Relaxed structures: MgSe

Films of MgSe were cut with (10-10) or (11-20) faces. Each has the bulk's composition, and bare surfaces. The in-plane lattice was held at the bulk's, and all atoms relaxed.

MgSe (P63/mmc), relaxed in HSE06 (our DFT code):
{"group": "P6_3/mmc", "cell": {"a": 3.843, "c": 6.407}, "sites": [["Mg", "2a", 0, 0, 0], ["Se", "2c", "1/3", "2/3", 0.25]]}

MgSe (P63/mmc), relaxed in BEEF-vdW (VASP):
{"group": "P6_3/mmc", "cell": {"a": 3.889, "c": 6.468}, "sites": [["Mg", "2a", 0, 0, 0], ["Se", "2c", "1/3", "2/3", 0.25]]}

The (10-10) surface of MgSe (P63/mmc), 10.0 Å film, relaxed in HSE06 (our DFT code):
12
Lattice="3.8424 0 0 0 6.4077 0 0 0 21.8457" pbc="T T F"
Se 0 1.602 6.499
Mg 1.921 0.158 7.653
Mg 1.921 3.046 7.653
Se 0 4.806 8.555
Se 1.921 1.602 9.937
Mg 0 0 10.923
Mg 0 3.204 10.923
Se 1.921 4.806 11.909
Se 0 1.602 13.291
Mg 1.921 3.362 14.193
Mg 1.921 6.249 14.193
Se 0 4.806 15.346

The (10-10) surface of MgSe (P63/mmc), 10.0 Å film, relaxed in PBEsol (our DFT code):
12
Lattice="3.8303 0 0 0 6.3939 0 0 0 21.8457" pbc="T T F"
Se 0 1.598 6.506
Mg 1.915 0.154 7.665
Mg 1.915 3.043 7.665
Se 0 4.795 8.569
Se 1.915 1.598 9.941
Mg 0 0 10.923
Mg 0 3.197 10.923
Se 1.915 4.795 11.905
Se 0 1.598 13.276
Mg 1.915 3.351 14.181
Mg 1.915 6.24 14.181
Se 0 4.795 15.34

The (10-10) surface of MgSe (P63/mmc), 10.0 Å film, relaxed in r2SCAN (our DFT code):
12
Lattice="3.8461 0 0 0 6.4159 0 0 0 21.8457" pbc="T T F"
Se 0 1.604 6.5
Mg 1.923 0.158 7.648
Mg 1.923 3.05 7.648
Se 0 4.812 8.55
Se 1.923 1.604 9.935
Mg 0 0 10.923
Mg 0 3.208 10.923
Se 1.923 4.812 11.91
Se 0 1.604 13.296
Mg 1.923 3.365 14.197
Mg 1.923 6.258 14.197
Se 0 4.812 15.346

The (10-10) surface of MgSe (P63/mmc), 10.0 Å film, relaxed in BEEF-vdW (VASP):
12
Lattice="3.8887 0 0 0 6.4686 0 0 0 21.8457" pbc="T T F"
Se 0 1.617 6.431
Mg 1.944 0.161 7.611
Mg 1.944 3.073 7.611
Se 0 4.851 8.528
Se 1.944 1.617 9.922
Mg 0 0 10.923
Mg 0 3.234 10.923
Se 1.944 4.851 11.923
Se 0 1.617 13.317
Mg 1.944 3.395 14.235
Mg 1.944 6.308 14.235
Se 0 4.851 15.414

The (11-20) surface of MgSe (P63/mmc), 11.5 Å film, relaxed in HSE06 (our DFT code):
24
Lattice="6.4077 0 0 0 6.6553 0 0 0 22.5758" pbc="T T F"
Se 4.806 1.384 6.241
Se 1.602 5.271 6.241
Mg 0 3.328 6.918
Mg 3.204 3.328 6.918
Mg 0 0 8.027
Mg 3.204 0 8.027
Se 1.602 2.084 8.517
Se 4.806 4.572 8.517
Se 4.806 1.169 10.22
Se 1.602 5.487 10.22
Mg 0 3.328 10.559
Mg 3.204 3.328 10.559
Mg 0 0 12.017
Mg 3.204 0 12.017
Se 1.602 2.159 12.356
Se 4.806 4.496 12.356
Se 4.806 1.244 14.059
Se 1.602 5.411 14.059
Mg 0 3.328 14.549
Mg 3.204 3.328 14.549
Mg 0 0 15.658
Mg 3.204 0 15.658
Se 1.602 1.944 16.335
Se 4.806 4.712 16.335

The (11-20) surface of MgSe (P63/mmc), 11.5 Å film, relaxed in PBEsol (our DFT code):
24
Lattice="6.3939 0 0 0 6.6343 0 0 0 22.5758" pbc="T T F"
Se 4.795 1.365 6.261
Se 1.598 5.269 6.261
Mg 0 3.317 6.939
Mg 3.197 3.317 6.939
Mg 0 0 8.061
Mg 3.197 0 8.061
Se 1.598 2.084 8.552
Se 4.795 4.55 8.552
Se 4.795 1.156 10.214
Se 1.598 5.478 10.214
Mg 0 3.317 10.556
Mg 3.197 3.317 10.556
Mg 0 0 12.02
Mg 3.197 0 12.02
Se 1.598 2.161 12.361
Se 4.795 4.473 12.361
Se 4.795 1.233 14.023
Se 1.598 5.401 14.023
Mg 0 3.317 14.515
Mg 3.197 3.317 14.515
Mg 0 0 15.637
Mg 3.197 0 15.637
Se 1.598 1.952 16.315
Se 4.795 4.682 16.315

The (11-20) surface of MgSe (P63/mmc), 11.5 Å film, relaxed in r2SCAN (our DFT code):
24
Lattice="6.4159 0 0 0 6.6616 0 0 0 22.5758" pbc="T T F"
Se 4.812 1.384 6.246
Se 1.604 5.278 6.246
Mg 0 3.331 6.907
Mg 3.208 3.331 6.907
Mg 0 0 8.033
Mg 3.208 0 8.033
Se 1.604 2.088 8.505
Se 4.812 4.574 8.505
Se 4.812 1.168 10.228
Se 1.604 5.494 10.228
Mg 0 3.331 10.548
Mg 3.208 3.331 10.548
Mg 0 0 12.028
Mg 3.208 0 12.028
Se 1.604 2.163 12.348
Se 4.812 4.499 12.348
Se 4.812 1.243 14.071
Se 1.604 5.419 14.071
Mg 0 3.331 14.542
Mg 3.208 3.331 14.542
Mg 0 0 15.668
Mg 3.208 0 15.668
Se 1.604 1.947 16.33
Se 4.812 4.714 16.33

The (11-20) surface of MgSe (P63/mmc), 11.5 Å film, relaxed in BEEF-vdW (VASP):
24
Lattice="6.4686 0 0 0 6.7355 0 0 0 22.5758" pbc="T T F"
Se 4.851 1.406 6.154
Se 1.617 5.329 6.154
Mg 0 3.368 6.855
Mg 3.234 3.368 6.855
Mg 0 0 7.964
Mg 3.234 0 7.964
Se 1.617 2.104 8.473
Se 4.851 4.631 8.473
Se 4.851 1.189 10.205
Se 1.617 5.547 10.205
Mg 0 3.368 10.562
Mg 3.234 3.368 10.562
Mg 0 0 12.014
Mg 3.234 0 12.014
Se 1.617 2.179 12.371
Se 4.851 4.557 12.371
Se 4.851 1.263 14.103
Se 1.617 5.472 14.103
Mg 0 3.368 14.611
Mg 3.234 3.368 14.611
Mg 0 0 15.721
Mg 3.234 0 15.721
Se 1.617 1.961 16.422
Se 4.851 4.774 16.422
